V5BGe3 (P63/mcm)

The starting structure is Materials Project mp-1106398.

Method
VASP relaxed the atoms and the lattice in PBE, with PBE PAW potentials (B, V_pv, Ge_d), a 520 eV cutoff, Gaussian smearing of 0.1 eV and 4×4×5 k-points along the computed cell's own vectors. The spins are collinear and spin–orbit coupling is left out, so no moment has an orbital part. An atom's moment is the part within a sphere round it, so the atoms' moments needn't add up to the cell's.

Computing times, on virtual CPUs of a shared Intel Xeon server
Method | k-points | Work | Runs | Total CPU time
PBE (VASP) | 4×4×5 | 1 cell of 18 atoms, relaxed | 5 | 82 min
A total includes any relaxation, mostly from another method's geometry, and further runs for band edges, spin states, other properties or references, whose cells and meshes can differ.

The PBE formation energy is against the pure elements, each relaxed by the same method, and has no fitted corrections. In a test on known compounds, such values lay typically 0.05 eV per atom from measured enthalpies, and over 0.18 in one case of ten. It doesn't show whether the crystal is stable against other compounds.

Structure
The crystal is hexagonal (P63/mcm). Its 18-atom cell in extended XYZ format, in Å:
18
Lattice="7.3512 0 0 -3.6756 6.3664 0 0 0 4.9422" pbc="T T T"
B 0 0 2.471
B 0 0 0
V 0 4.244 2.471
V 3.676 2.122 2.471
V 3.676 2.122 0
V 0 4.244 0
V 5.567 0 1.236
V -2.784 4.821 1.236
V 0.892 1.545 1.236
V 1.784 0 3.707
V -0.892 1.545 3.707
V 2.784 4.821 3.707
Ge 2.937 0 1.236
Ge -1.468 2.543 1.236
Ge 2.207 3.823 1.236
Ge 4.415 0 3.707
Ge -2.207 3.823 3.707
Ge 1.468 2.543 3.707

Spin moments in μB, in the same order of atoms:
PBE: 0.00 0.00 0.00 0.00 0.00 0.00 0.00 0.00 0.00 0.00 0.00 0.00 0.00 0.00 0.00 0.00 0.00 0.00

Results
Net spin moment of the 18-atom cell: PBE gives 0.00 μB
Formation energy: PBE gives −0.459 eV/atom
Volume: PBE gives 12.85 Å³ per atom

In PBE the state given has no atom with a moment of 0.1 μB or more, and no gap or one of under 0.1 eV. Its spins started with sizes of 2.5 μB on V. The crystal was first relaxed from a start with parallel spins, and two other patterns of signs were then tried at that geometry. Both ended with much the same moments as the first. An order that wasn't tried may lie lower. The relaxation kept the symmetry of the atoms and their starting spins. Any distortions of under 0.02 Å were then averaged out.